Relaxed structures: Pd7ZnSb2As2

In Pd7ZnSb2As2, one Zn atom in 4 was replaced by Al, Ga or In. All runs used one cell of 48 atoms, in which the atoms and the lattice relaxed.

Pd7ZnSb2As2 (C2/m), relaxed in PBEsol:
{"group": "C2/m", "cell": {"a": 5.437, "b": 5.435, "c": 15.172, "beta": 100.26}, "sites": [["As", "4i", 0.1145, 0, 0.2315], ["Pd", "2a", 0, 0, 0], ["Pd", "4i", 0.1973, 0, 0.395], ["Pd", "8j", 0.1851, 0.2499, 0.8682], ["Sb", "4i", 0.2124, 0.5, 0.4256], ["Zn", "2b", 0, 0.5, 0]]}

Al substituting for Zn in Pd7ZnSb2As2 (C2/m), 1 in 4, relaxed in PBEsol:
{"group": "C2/m", "cell": {"a": 10.877, "b": 10.873, "c": 15.171, "beta": 100.36}, "sites": [["Al", "2a", 0, 0, 0], ["As", "4i", 0.1906, 0.5, 0.7687], ["As", "4i", 0.193, 0, 0.7687], ["As", "8j", 0.0583, 0.2512, 0.2314], ["Pd", "4g", 0, 0.2472, 0], ["Pd", "4i", 0.1512, 0.5, 0.6051], ["Pd", "4i", 0.1512, 0, 0.6051], ["Pd", "4i", 0.2472, 0, 0], ["Pd", "8j", 0.0913, 0.1248, 0.8678], ["Pd", "8j", 0.0918, 0.375, 0.8691], ["Pd", "8j", 0.0988, 0.25, 0.395], ["Pd", "8j", 0.1582, 0.3749, 0.1309], ["Pd", "8j", 0.1583, 0.1249, 0.1322], ["Sb", "4i", 0.1066, 0, 0.4257], ["Sb", "4i", 0.1067, 0.5, 0.4257], ["Sb", "8j", 0.1434, 0.25, 0.5744], ["Zn", "2b", 0, 0.5, 0], ["Zn", "4e", 0.25, 0.25, 0]]}

Al substituting for Zn in Pd7ZnSb2As2 (C2/m), 1 in 4, relaxed in r2SCAN:
{"group": "C2/m", "cell": {"a": 10.976, "b": 10.972, "c": 15.229, "beta": 100.46}, "sites": [["Al", "2a", 0, 0, 0], ["As", "4i", 0.1906, 0.5, 0.7695], ["As", "4i", 0.1928, 0, 0.7695], ["As", "8j", 0.0583, 0.2511, 0.2306], ["Pd", "4g", 0, 0.2472, 0], ["Pd", "4i", 0.1509, 0.5, 0.6046], ["Pd", "4i", 0.151, 0, 0.6046], ["Pd", "4i", 0.2472, 0, 0], ["Pd", "8j", 0.091, 0.1246, 0.8679], ["Pd", "8j", 0.0917, 0.375, 0.869], ["Pd", "8j", 0.099, 0.2501, 0.3954], ["Pd", "8j", 0.1583, 0.1248, 0.1321], ["Pd", "8j", 0.1583, 0.3749, 0.131], ["Sb", "4i", 0.1067, 0, 0.4255], ["Sb", "4i", 0.1068, 0.5, 0.4255], ["Sb", "8j", 0.1433, 0.25, 0.5746], ["Zn", "2b", 0, 0.5, 0], ["Zn", "4e", 0.25, 0.25, 0]]}

Al substituting for Zn in Pd7ZnSb2As2 (C2/m), 1 in 4, relaxed in HSE06:
{"group": "C2/m", "cell": {"a": 10.949, "b": 10.943, "c": 15.252, "beta": 100.45}, "sites": [["Al", "2a", 0, 0, 0], ["As", "4i", 0.1901, 0.5, 0.7695], ["As", "4i", 0.1929, 0, 0.7695], ["As", "8j", 0.0585, 0.2514, 0.2306], ["Pd", "4g", 0, 0.2457, 0], ["Pd", "4i", 0.1508, 0.5, 0.6049], ["Pd", "4i", 0.1511, 0, 0.6049], ["Pd", "4i", 0.2458, 0, 0], ["Pd", "8j", 0.0903, 0.1245, 0.8661], ["Pd", "8j", 0.0912, 0.375, 0.8677], ["Pd", "8j", 0.0991, 0.2502, 0.3952], ["Pd", "8j", 0.1588, 0.1246, 0.1338], ["Pd", "8j", 0.1588, 0.3749, 0.1323], ["Sb", "4i", 0.1072, 0, 0.427], ["Sb", "4i", 0.1073, 0.5, 0.427], ["Sb", "8j", 0.1428, 0.2499, 0.5732], ["Zn", "2b", 0, 0.5, 0], ["Zn", "4e", 0.25, 0.25, 0]]}

Al substituting for Zn in Pd7ZnSb2As2 (C2/m), 1 in 4, relaxed in HSE12s:
{"group": "C2/m", "cell": {"a": 10.937, "b": 10.931, "c": 15.236, "beta": 100.5}, "sites": [["Al", "2a", 0, 0, 0], ["As", "4i", 0.1898, 0.5, 0.7696], ["As", "4i", 0.1927, 0, 0.7696], ["As", "8j", 0.0588, 0.2514, 0.2306], ["Pd", "4g", 0, 0.2453, 0], ["Pd", "4i", 0.1506, 0.5, 0.6049], ["Pd", "4i", 0.151, 0, 0.6049], ["Pd", "4i", 0.2453, 0, 0], ["Pd", "8j", 0.09, 0.1244, 0.8656], ["Pd", "8j", 0.091, 0.375, 0.8673], ["Pd", "8j", 0.0992, 0.2502, 0.3952], ["Pd", "8j", 0.159, 0.1246, 0.1344], ["Pd", "8j", 0.1591, 0.3749, 0.1328], ["Sb", "4i", 0.1073, 0, 0.427], ["Sb", "4i", 0.1075, 0.5, 0.427], ["Sb", "8j", 0.1426, 0.2499, 0.5732], ["Zn", "2b", 0, 0.5, 0], ["Zn", "4e", 0.25, 0.25, 0]]}

Ga substituting for Zn in Pd7ZnSb2As2 (C2/m), 1 in 4, relaxed in PBEsol:
{"group": "C2/m", "cell": {"a": 10.877, "b": 10.872, "c": 15.176, "beta": 100.35}, "sites": [["As", "4i", 0.1902, 0.5, 0.7686], ["As", "4i", 0.1933, 0, 0.7686], ["As", "8j", 0.0583, 0.2515, 0.2316], ["Ga", "2a", 0, 0, 0], ["Pd", "4g", 0, 0.2471, 0], ["Pd", "4i", 0.1511, 0.5, 0.605], ["Pd", "4i", 0.1514, 0, 0.6051], ["Pd", "4i", 0.2472, 0, 0], ["Pd", "8j", 0.0913, 0.125, 0.8671], ["Pd", "8j", 0.0918, 0.375, 0.8692], ["Pd", "8j", 0.0988, 0.2502, 0.395], ["Pd", "8j", 0.1581, 0.3749, 0.1308], ["Pd", "8j", 0.1587, 0.1251, 0.1328], ["Sb", "4i", 0.1065, 0, 0.4258], ["Sb", "4i", 0.1067, 0.5, 0.4257], ["Sb", "8j", 0.1434, 0.2499, 0.5744], ["Zn", "2b", 0, 0.5, 0], ["Zn", "4e", 0.25, 0.25, 0]]}

Ga substituting for Zn in Pd7ZnSb2As2 (C2/m), 1 in 4, relaxed in r2SCAN:
{"group": "C2/m", "cell": {"a": 10.979, "b": 10.974, "c": 15.235, "beta": 100.45}, "sites": [["As", "4i", 0.1903, 0.5, 0.7694], ["As", "4i", 0.1932, 0, 0.7694], ["As", "8j", 0.0583, 0.2514, 0.2308], ["Ga", "2a", 0, 0, 0], ["Pd", "4g", 0, 0.2471, 0], ["Pd", "4i", 0.1508, 0.5, 0.6046], ["Pd", "4i", 0.1512, 0, 0.6046], ["Pd", "4i", 0.2472, 0, 0], ["Pd", "8j", 0.0911, 0.1249, 0.8671], ["Pd", "8j", 0.0917, 0.375, 0.8691], ["Pd", "8j", 0.099, 0.2502, 0.3955], ["Pd", "8j", 0.1583, 0.3749, 0.1309], ["Pd", "8j", 0.1588, 0.125, 0.1329], ["Sb", "4i", 0.1066, 0, 0.4256], ["Sb", "4i", 0.1068, 0.5, 0.4256], ["Sb", "8j", 0.1433, 0.25, 0.5746], ["Zn", "2b", 0, 0.5, 0], ["Zn", "4e", 0.25, 0.25, 0]]}

Ga substituting for Zn in Pd7ZnSb2As2 (C2/m), 1 in 4, relaxed in HSE06:
{"group": "C2/m", "cell": {"a": 10.952, "b": 10.946, "c": 15.26, "beta": 100.43}, "sites": [["As", "4i", 0.1899, 0.5, 0.7693], ["As", "4i", 0.1932, 0, 0.7693], ["As", "8j", 0.0585, 0.2517, 0.2309], ["Ga", "2a", 0, 0, 0], ["Pd", "4g", 0, 0.2462, 0], ["Pd", "4i", 0.1506, 0.5, 0.6048], ["Pd", "4i", 0.1513, 0, 0.6049], ["Pd", "4i", 0.2463, 0, 0], ["Pd", "8j", 0.0905, 0.1248, 0.8654], ["Pd", "8j", 0.0912, 0.375, 0.8676], ["Pd", "8j", 0.0991, 0.2503, 0.3953], ["Pd", "8j", 0.1588, 0.3749, 0.1324], ["Pd", "8j", 0.1592, 0.125, 0.1346], ["Sb", "4i", 0.1072, 0, 0.4271], ["Sb", "4i", 0.1074, 0.5, 0.4271], ["Sb", "8j", 0.1428, 0.25, 0.5732], ["Zn", "2b", 0, 0.5, 0], ["Zn", "4e", 0.25, 0.25, 0]]}

Ga substituting for Zn in Pd7ZnSb2As2 (C2/m), 1 in 4, relaxed in HSE12s:
{"group": "C2/m", "cell": {"a": 10.941, "b": 10.934, "c": 15.244, "beta": 100.49}, "sites": [["As", "4i", 0.1896, 0.5, 0.7694], ["As", "4i", 0.1929, 0, 0.7694], ["As", "8j", 0.0588, 0.2516, 0.2308], ["Ga", "2a", 0, 0, 0], ["Pd", "4g", 0, 0.246, 0], ["Pd", "4i", 0.1505, 0.5, 0.6048], ["Pd", "4i", 0.1512, 0, 0.6048], ["Pd", "4i", 0.2461, 0, 0], ["Pd", "8j", 0.0901, 0.1247, 0.8649], ["Pd", "8j", 0.0909, 0.375, 0.8671], ["Pd", "8j", 0.0992, 0.2504, 0.3953], ["Pd", "8j", 0.1591, 0.3749, 0.1329], ["Pd", "8j", 0.1595, 0.1249, 0.135], ["Sb", "4i", 0.1073, 0, 0.427], ["Sb", "4i", 0.1075, 0.5, 0.4271], ["Sb", "8j", 0.1426, 0.2499, 0.5732], ["Zn", "2b", 0, 0.5, 0], ["Zn", "4e", 0.25, 0.25, 0]]}

In substituting for Zn in Pd7ZnSb2As2 (C2/m), 1 in 4, relaxed in PBEsol:
{"group": "C2/m", "cell": {"a": 10.897, "b": 10.893, "c": 15.225, "beta": 100.33}, "sites": [["As", "4i", 0.1905, 0.5, 0.7675], ["As", "4i", 0.1926, 0, 0.7674], ["As", "8j", 0.0585, 0.2511, 0.2327], ["In", "2a", 0, 0, 0], ["Pd", "4g", 0, 0.254, 0], ["Pd", "4i", 0.1511, 0.5, 0.6045], ["Pd", "4i", 0.1512, 0, 0.6044], ["Pd", "4i", 0.246, 0.5, 0], ["Pd", "8j", 0.0908, 0.3756, 0.8669], ["Pd", "8j", 0.0928, 0.1267, 0.8658], ["Pd", "8j", 0.0989, 0.25, 0.3956], ["Pd", "8j", 0.1581, 0.3755, 0.1331], ["Pd", "8j", 0.1607, 0.1268, 0.1342], ["Sb", "4i", 0.1065, 0, 0.4258], ["Sb", "4i", 0.1066, 0.5, 0.4259], ["Sb", "8j", 0.1434, 0.25, 0.5742], ["Zn", "2b", 0, 0.5, 0], ["Zn", "4e", 0.25, 0.25, 0]]}

In substituting for Zn in Pd7ZnSb2As2 (C2/m), 1 in 4, relaxed in r2SCAN:
{"group": "C2/m", "cell": {"a": 10.995, "b": 10.991, "c": 15.291, "beta": 100.41}, "sites": [["As", "4i", 0.1905, 0.5, 0.7682], ["As", "4i", 0.1924, 0, 0.7681], ["As", "8j", 0.0586, 0.251, 0.232], ["In", "2a", 0, 0, 0], ["Pd", "4g", 0, 0.254, 0], ["Pd", "4i", 0.1509, 0.5, 0.6041], ["Pd", "4i", 0.151, 0, 0.604], ["Pd", "4i", 0.246, 0.5, 0], ["Pd", "8j", 0.0905, 0.3756, 0.8667], ["Pd", "8j", 0.0927, 0.1268, 0.8657], ["Pd", "8j", 0.0991, 0.2501, 0.396], ["Pd", "8j", 0.1583, 0.3755, 0.1333], ["Pd", "8j", 0.1609, 0.1269, 0.1342], ["Sb", "4i", 0.1067, 0, 0.4257], ["Sb", "4i", 0.1067, 0.5, 0.4259], ["Sb", "8j", 0.1433, 0.25, 0.5743], ["Zn", "2b", 0, 0.5, 0], ["Zn", "4e", 0.25, 0.25, 0]]}

In substituting for Zn in Pd7ZnSb2As2 (C2/m), 1 in 4, relaxed in HSE06:
{"group": "C2/m", "cell": {"a": 10.97, "b": 10.964, "c": 15.313, "beta": 100.42}, "sites": [["As", "4i", 0.1901, 0.5, 0.7682], ["As", "4i", 0.1923, 0, 0.7681], ["As", "8j", 0.0589, 0.2511, 0.232], ["In", "2a", 0, 0, 0], ["Pd", "4g", 0, 0.2535, 0], ["Pd", "4i", 0.1507, 0.5, 0.6043], ["Pd", "4i", 0.1509, 0, 0.6042], ["Pd", "4i", 0.2464, 0.5, 0], ["Pd", "8j", 0.09, 0.3756, 0.8652], ["Pd", "8j", 0.0918, 0.1264, 0.8642], ["Pd", "8j", 0.0992, 0.2501, 0.3958], ["Pd", "8j", 0.1589, 0.3755, 0.1348], ["Pd", "8j", 0.1612, 0.1266, 0.1357], ["Sb", "4i", 0.1072, 0, 0.4272], ["Sb", "4i", 0.1073, 0.5, 0.4273], ["Sb", "8j", 0.1427, 0.25, 0.5729], ["Zn", "2b", 0, 0.5, 0], ["Zn", "4e", 0.25, 0.25, 0]]}

In substituting for Zn in Pd7ZnSb2As2 (C2/m), 1 in 4, relaxed in HSE12s:
{"group": "C2/m", "cell": {"a": 10.958, "b": 10.953, "c": 15.298, "beta": 100.47}, "sites": [["As", "4i", 0.1898, 0.5, 0.7682], ["As", "4i", 0.1919, 0, 0.7682], ["As", "8j", 0.0592, 0.2511, 0.2319], ["In", "2a", 0, 0, 0], ["Pd", "4g", 0, 0.2533, 0], ["Pd", "4i", 0.1505, 0.5, 0.6043], ["Pd", "4i", 0.1508, 0, 0.6042], ["Pd", "4i", 0.2467, 0.5, 0], ["Pd", "8j", 0.0897, 0.3756, 0.8647], ["Pd", "8j", 0.0914, 0.1264, 0.8638], ["Pd", "8j", 0.0994, 0.2501, 0.3958], ["Pd", "8j", 0.1592, 0.3755, 0.1353], ["Pd", "8j", 0.1614, 0.1265, 0.1362], ["Sb", "4i", 0.1074, 0, 0.4271], ["Sb", "4i", 0.1075, 0.5, 0.4273], ["Sb", "8j", 0.1425, 0.25, 0.5729], ["Zn", "2b", 0, 0.5, 0], ["Zn", "4e", 0.25, 0.25, 0]]}
